Relaxed structures: In2GaAlS6

The Al and In atoms of In2GaAlS6 were arranged in different patterns on the sites that they share. All patterns used one cell of 20 atoms with 6 of these sites, and the atoms and the lattice relaxed.

In2GaAlS6 (R3), R3 order with 75% unlike pairs, relaxed in PBEsol:
{"group": "R3", "cell": {"a": 6.34, "c": 16.961}, "sites": [["Al", "3a", 0, 0, 0.35], ["Ga", "3a", 0, 0, 0.1433], ["In", "3a", 0, 0, 0.6467], ["In", "3a", 0, 0, 0.8551], ["S", "9b", 0.0003, 0.7188, 0.2511], ["S", "9b", 0.0166, 0.3432, 0.4172]]}

In2GaAlS6 (R3), R3 order with 100% unlike pairs, relaxed in PBEsol:
{"group": "R3", "cell": {"a": 6.329, "c": 16.913}, "sites": [["Al", "3a", 0, 0, 0.6508], ["Ga", "3a", 0, 0, 0.1459], ["In", "3a", 0, 0, 0.3567], ["In", "3a", 0, 0, 0.8612], ["S", "9b", 0.0154, 0.6342, 0.9145], ["S", "9b", 0.025, 0.3833, 0.414]]}

In2GaAlS6 (R3), R3 order with 50% unlike pairs, relaxed in PBEsol:
{"group": "R3", "cell": {"a": 6.324, "c": 34.108}, "sites": [["Al", "3a", 0, 0, 0.674], ["Al", "3a", 0, 0, 0.9254], ["Ga", "3a", 0, 0, 0.0717], ["Ga", "3a", 0, 0, 0.5762], ["In", "3a", 0, 0, 0.1811], ["In", "3a", 0, 0, 0.3216], ["In", "3a", 0, 0, 0.4244], ["In", "3a", 0, 0, 0.8207], ["S", "9b", 0.0037, 0.2893, 0.1239], ["S", "9b", 0.006, 0.6821, 0.3737], ["S", "9b", 0.0214, 0.3059, 0.6251], ["S", "9b", 0.0463, 0.6839, 0.5455]]}

In2GaAlS6 (R3), R3 order with 12% unlike pairs, relaxed in PBEsol:
{"group": "R3", "cell": {"a": 6.325, "c": 34.091}, "sites": [["Al", "3a", 0, 0, 0.3267], ["Al", "3a", 0, 0, 0.6727], ["Ga", "3a", 0, 0, 0.4252], ["Ga", "3a", 0, 0, 0.9301], ["In", "3a", 0, 0, 0.0679], ["In", "3a", 0, 0, 0.178], ["In", "3a", 0, 0, 0.5741], ["In", "3a", 0, 0, 0.8207], ["S", "9b", 0.0052, 0.2901, 0.878], ["S", "9b", 0.0198, 0.6463, 0.7894], ["S", "9b", 0.0225, 0.6679, 0.2949], ["S", "9b", 0.0249, 0.3854, 0.0393]]}
